Relaxed structures: Ti2MoAl5

In Ti2MoAl5, one Ti atom in 8 (site 2 of 2) was replaced by Zr, Nb or Hf. All runs used one cell of 32 atoms, in which the atoms and the lattice relaxed.

Ti2MoAl5 (P4/mmm), relaxed in GAM (VASP):
{"group": "P4/mmm", "cell": {"a": 3.858, "c": 8.187}, "sites": [["Al", "1a", 0, 0, 0], ["Al", "4i", 0, 0.5, 0.2498], ["Mo", "1c", 0.5, 0.5, 0], ["Ti", "1b", 0, 0, 0.5], ["Ti", "1d", 0.5, 0.5, 0.5]]}

Ti2MoAl5 (P4/mmm), relaxed in HSE06 (our DFT code):
{"group": "P4/mmm", "cell": {"a": 3.861, "c": 8.262}, "sites": [["Al", "1a", 0, 0, 0], ["Al", "4i", 0, 0.5, 0.2524], ["Mo", "1c", 0.5, 0.5, 0], ["Ti", "1b", 0, 0, 0.5], ["Ti", "1d", 0.5, 0.5, 0.5]]}

Ti2MoAl5 (P4/mmm), relaxed in HSE03 (our DFT code):
{"group": "P4/mmm", "cell": {"a": 3.865, "c": 8.262}, "sites": [["Al", "1a", 0, 0, 0], ["Al", "4i", 0, 0.5, 0.2521], ["Mo", "1c", 0.5, 0.5, 0], ["Ti", "1b", 0, 0, 0.5], ["Ti", "1d", 0.5, 0.5, 0.5]]}

Zr substituting for Ti (site 2 of 2) in Ti2MoAl5 (P4/mmm), 1 in 8, relaxed in r2SCAN (our DFT code):
{"group": "I4/mmm", "cell": {"a": 7.783, "c": 16.495}, "sites": [["Al", "8f", 0.25, 0.25, 0.25], ["Al", "16n", 0, 0.248, 0.1259], ["Al", "16n", 0, 0.2548, 0.3742], ["Mo", "4d", 0, 0.5, 0.25], ["Mo", "4e", 0, 0, 0.2538], ["Ti", "2a", 0, 0, 0], ["Ti", "4c", 0, 0.5, 0], ["Ti", "8h", 0.244, 0.244, 0], ["Zr", "2b", 0, 0, 0.5]]}

Zr substituting for Ti (site 2 of 2) in Ti2MoAl5 (P4/mmm), 1 in 8, relaxed in PBEsol (our DFT code):
{"group": "I4/mmm", "cell": {"a": 7.748, "c": 16.463}, "sites": [["Al", "8f", 0.25, 0.25, 0.25], ["Al", "16n", 0, 0.2477, 0.1257], ["Al", "16n", 0, 0.2549, 0.3746], ["Mo", "4d", 0, 0.5, 0.25], ["Mo", "4e", 0, 0, 0.2546], ["Ti", "2a", 0, 0, 0], ["Ti", "4c", 0, 0.5, 0], ["Ti", "8h", 0.2436, 0.2436, 0], ["Zr", "2b", 0, 0, 0.5]]}

Zr substituting for Ti (site 2 of 2) in Ti2MoAl5 (P4/mmm), 1 in 8, relaxed in GAM (VASP):
{"group": "I4/mmm", "cell": {"a": 7.761, "c": 16.387}, "sites": [["Al", "8f", 0.25, 0.25, 0.25], ["Al", "16n", 0, 0.2477, 0.1263], ["Al", "16n", 0, 0.255, 0.3741], ["Mo", "4d", 0, 0.5, 0.25], ["Mo", "4e", 0, 0, 0.2543], ["Ti", "2a", 0, 0, 0], ["Ti", "4c", 0, 0.5, 0], ["Ti", "8h", 0.2438, 0.2438, 0], ["Zr", "2b", 0, 0, 0.5]]}

Zr substituting for Ti (site 2 of 2) in Ti2MoAl5 (P4/mmm), 1 in 8, relaxed in r2SCAN+SOC (our DFT code):
{"group": "I4/mmm", "cell": {"a": 7.782, "c": 16.497}, "sites": [["Al", "8f", 0.25, 0.25, 0.25], ["Al", "16n", 0, 0.248, 0.1259], ["Al", "16n", 0, 0.2548, 0.3741], ["Mo", "4d", 0, 0.5, 0.25], ["Mo", "4e", 0, 0, 0.2538], ["Ti", "2a", 0, 0, 0], ["Ti", "4c", 0, 0.5, 0], ["Ti", "8h", 0.244, 0.244, 0], ["Zr", "2b", 0, 0, 0.5]]}

Zr substituting for Ti (site 2 of 2) in Ti2MoAl5 (P4/mmm), 1 in 8, relaxed in HSE06 (our DFT code):
{"group": "I4/mmm", "cell": {"a": 7.767, "c": 16.536}, "sites": [["Al", "8f", 0.25, 0.25, 0.25], ["Al", "16n", 0, 0.248, 0.1248], ["Al", "16n", 0, 0.2547, 0.3752], ["Mo", "4d", 0, 0.5, 0.25], ["Mo", "4e", 0, 0, 0.2537], ["Ti", "2a", 0, 0, 0], ["Ti", "4c", 0, 0.5, 0], ["Ti", "8h", 0.244, 0.244, 0], ["Zr", "2b", 0, 0, 0.5]]}

Zr substituting for Ti (site 2 of 2) in Ti2MoAl5 (P4/mmm), 1 in 8, relaxed in HSE03 (our DFT code):
{"group": "I4/mmm", "cell": {"a": 7.774, "c": 16.533}, "sites": [["Al", "8f", 0.25, 0.25, 0.25], ["Al", "16n", 0, 0.248, 0.1249], ["Al", "16n", 0, 0.2547, 0.375], ["Mo", "4d", 0, 0.5, 0.25], ["Mo", "4e", 0, 0, 0.2537], ["Ti", "2a", 0, 0, 0], ["Ti", "4c", 0, 0.5, 0], ["Ti", "8h", 0.244, 0.244, 0], ["Zr", "2b", 0, 0, 0.5]]}

Nb substituting for Ti (site 2 of 2) in Ti2MoAl5 (P4/mmm), 1 in 8, relaxed in r2SCAN (our DFT code):
{"group": "I4/mmm", "cell": {"a": 7.748, "c": 16.486}, "sites": [["Al", "8f", 0.25, 0.25, 0.25], ["Al", "16n", 0, 0.2495, 0.1251], ["Al", "16n", 0, 0.2513, 0.3746], ["Mo", "4d", 0, 0.5, 0.25], ["Mo", "4e", 0, 0, 0.2502], ["Nb", "2b", 0, 0, 0.5], ["Ti", "2a", 0, 0, 0], ["Ti", "4c", 0, 0.5, 0], ["Ti", "8h", 0.2491, 0.2491, 0]]}

Nb substituting for Ti (site 2 of 2) in Ti2MoAl5 (P4/mmm), 1 in 8, relaxed in PBEsol (our DFT code):
{"group": "I4/mmm", "cell": {"a": 7.714, "c": 16.454}, "sites": [["Al", "8f", 0.25, 0.25, 0.25], ["Al", "16n", 0, 0.2497, 0.1247], ["Al", "16n", 0, 0.2508, 0.3748], ["Mo", "4d", 0, 0.5, 0.25], ["Mo", "4e", 0, 0, 0.2494], ["Nb", "2b", 0, 0, 0.5], ["Ti", "2a", 0, 0, 0], ["Ti", "4c", 0, 0.5, 0], ["Ti", "8h", 0.2493, 0.2493, 0]]}

Nb substituting for Ti (site 2 of 2) in Ti2MoAl5 (P4/mmm), 1 in 8, relaxed in GAM (VASP):
{"group": "I4/mmm", "cell": {"a": 7.735, "c": 16.345}, "sites": [["Al", "8f", 0.25, 0.25, 0.25], ["Al", "16n", 0, 0.2492, 0.1255], ["Al", "16n", 0, 0.2516, 0.3746], ["Mo", "4d", 0, 0.5, 0.25], ["Mo", "4e", 0, 0, 0.2509], ["Nb", "2b", 0, 0, 0.5], ["Ti", "2a", 0, 0, 0], ["Ti", "4c", 0, 0.5, 0], ["Ti", "8h", 0.2484, 0.2484, 0]]}

Nb substituting for Ti (site 2 of 2) in Ti2MoAl5 (P4/mmm), 1 in 8, relaxed in r2SCAN+SOC (our DFT code):
{"group": "I4/mmm", "cell": {"a": 7.75, "c": 16.475}, "sites": [["Al", "8f", 0.25, 0.25, 0.25], ["Al", "16n", 0, 0.2495, 0.1251], ["Al", "16n", 0, 0.2513, 0.3745], ["Mo", "4d", 0, 0.5, 0.25], ["Mo", "4e", 0, 0, 0.2502], ["Nb", "2b", 0, 0, 0.5], ["Ti", "2a", 0, 0, 0], ["Ti", "4c", 0, 0.5, 0], ["Ti", "8h", 0.2491, 0.2491, 0]]}

Nb substituting for Ti (site 2 of 2) in Ti2MoAl5 (P4/mmm), 1 in 8, relaxed in HSE06 (our DFT code):
{"group": "I4/mmm", "cell": {"a": 7.726, "c": 16.532}, "sites": [["Al", "8f", 0.25, 0.25, 0.25], ["Al", "16n", 0, 0.2497, 0.124], ["Al", "16n", 0, 0.2511, 0.3754], ["Mo", "4d", 0, 0.5, 0.25], ["Mo", "4e", 0, 0, 0.2495], ["Nb", "2b", 0, 0, 0.5], ["Ti", "2a", 0, 0, 0], ["Ti", "4c", 0, 0.5, 0], ["Ti", "8h", 0.2495, 0.2495, 0]]}

Nb substituting for Ti (site 2 of 2) in Ti2MoAl5 (P4/mmm), 1 in 8, relaxed in HSE03 (our DFT code):
{"group": "I4/mmm", "cell": {"a": 7.737, "c": 16.52}, "sites": [["Al", "8f", 0.25, 0.25, 0.25], ["Al", "16n", 0, 0.2496, 0.1241], ["Al", "16n", 0, 0.2512, 0.3753], ["Mo", "4d", 0, 0.5, 0.25], ["Mo", "4e", 0, 0, 0.2497], ["Nb", "2b", 0, 0, 0.5], ["Ti", "2a", 0, 0, 0], ["Ti", "4c", 0, 0.5, 0], ["Ti", "8h", 0.2494, 0.2494, 0]]}

Hf substituting for Ti (site 2 of 2) in Ti2MoAl5 (P4/mmm), 1 in 8, relaxed in r2SCAN (our DFT code):
{"group": "I4/mmm", "cell": {"a": 7.777, "c": 16.485}, "sites": [["Al", "8f", 0.25, 0.25, 0.25], ["Al", "16n", 0, 0.2486, 0.1256], ["Al", "16n", 0, 0.2535, 0.3743], ["Hf", "2b", 0, 0, 0.5], ["Mo", "4d", 0, 0.5, 0.25], ["Mo", "4e", 0, 0, 0.2525], ["Ti", "2a", 0, 0, 0], ["Ti", "4c", 0, 0.5, 0], ["Ti", "8h", 0.2455, 0.2455, 0]]}

Hf substituting for Ti (site 2 of 2) in Ti2MoAl5 (P4/mmm), 1 in 8, relaxed in PBEsol (our DFT code):
{"group": "I4/mmm", "cell": {"a": 7.742, "c": 16.458}, "sites": [["Al", "8f", 0.25, 0.25, 0.25], ["Al", "16n", 0, 0.2484, 0.1254], ["Al", "16n", 0, 0.2537, 0.3747], ["Hf", "2b", 0, 0, 0.5], ["Mo", "4d", 0, 0.5, 0.25], ["Mo", "4e", 0, 0, 0.2531], ["Ti", "2a", 0, 0, 0], ["Ti", "4c", 0, 0.5, 0], ["Ti", "8h", 0.2452, 0.2452, 0]]}

Hf substituting for Ti (site 2 of 2) in Ti2MoAl5 (P4/mmm), 1 in 8, relaxed in GAM (VASP):
{"group": "I4/mmm", "cell": {"a": 7.756, "c": 16.383}, "sites": [["Al", "8f", 0.25, 0.25, 0.25], ["Al", "16n", 0, 0.2483, 0.126], ["Al", "16n", 0, 0.2539, 0.3742], ["Hf", "2b", 0, 0, 0.5], ["Mo", "4d", 0, 0.5, 0.25], ["Mo", "4e", 0, 0, 0.253], ["Ti", "2a", 0, 0, 0], ["Ti", "4c", 0, 0.5, 0], ["Ti", "8h", 0.2451, 0.2451, 0]]}

Hf substituting for Ti (site 2 of 2) in Ti2MoAl5 (P4/mmm), 1 in 8, relaxed in r2SCAN+SOC (our DFT code):
{"group": "I4/mmm", "cell": {"a": 7.776, "c": 16.486}, "sites": [["Al", "8f", 0.25, 0.25, 0.25], ["Al", "16n", 0, 0.2486, 0.1256], ["Al", "16n", 0, 0.2534, 0.3743], ["Hf", "2b", 0, 0, 0.5], ["Mo", "4d", 0, 0.5, 0.25], ["Mo", "4e", 0, 0, 0.2524], ["Ti", "2a", 0, 0, 0], ["Ti", "4c", 0, 0.5, 0], ["Ti", "8h", 0.2455, 0.2455, 0]]}

Hf substituting for Ti (site 2 of 2) in Ti2MoAl5 (P4/mmm), 1 in 8, relaxed in HSE06 (our DFT code):
{"group": "I4/mmm", "cell": {"a": 7.763, "c": 16.534}, "sites": [["Al", "8f", 0.25, 0.25, 0.25], ["Al", "16n", 0, 0.2486, 0.1245], ["Al", "16n", 0, 0.2537, 0.3752], ["Hf", "2b", 0, 0, 0.5], ["Mo", "4d", 0, 0.5, 0.25], ["Mo", "4e", 0, 0, 0.2525], ["Ti", "2a", 0, 0, 0], ["Ti", "4c", 0, 0.5, 0], ["Ti", "8h", 0.2453, 0.2453, 0]]}

Hf substituting for Ti (site 2 of 2) in Ti2MoAl5 (P4/mmm), 1 in 8, relaxed in HSE03 (our DFT code):
{"group": "I4/mmm", "cell": {"a": 7.77, "c": 16.531}, "sites": [["Al", "8f", 0.25, 0.25, 0.25], ["Al", "16n", 0, 0.2486, 0.1247], ["Al", "16n", 0, 0.2537, 0.375], ["Hf", "2b", 0, 0, 0.5], ["Mo", "4d", 0, 0.5, 0.25], ["Mo", "4e", 0, 0, 0.2525], ["Ti", "2a", 0, 0, 0], ["Ti", "4c", 0, 0.5, 0], ["Ti", "8h", 0.2453, 0.2453, 0]]}
